Relaxed structures: GeS

The crystal structure of GeS was changed from rocksalt to NiAs type, Pnma or zinc blende. The composition was held, and the atoms and the lattice relaxed within each structure's symmetry.

GeS (Fm-3m), unstable to distortion according to a learned potential, relaxed in rVV10:
{"group": "Fm-3m", "cell": {"a": 5.508}, "sites": [["Ge", "4a", 0, 0, 0], ["S", "4b", 0, 0, 0.5]]}

GeS (P63/mmc), unstable to distortion according to a learned potential, relaxed in rVV10:
{"group": "P6_3/mmc", "cell": {"a": 3.822, "c": 6.783}, "sites": [["Ge", "2a", 0, 0, 0], ["S", "2c", "1/3", "2/3", 0.25]]}

GeS (F-43m), unstable to distortion according to a learned potential, relaxed in rVV10:
{"group": "F-43m", "cell": {"a": 6.111}, "sites": [["Ge", "4a", 0, 0, 0], ["S", "4d", 0.25, 0.25, 0.75]]}
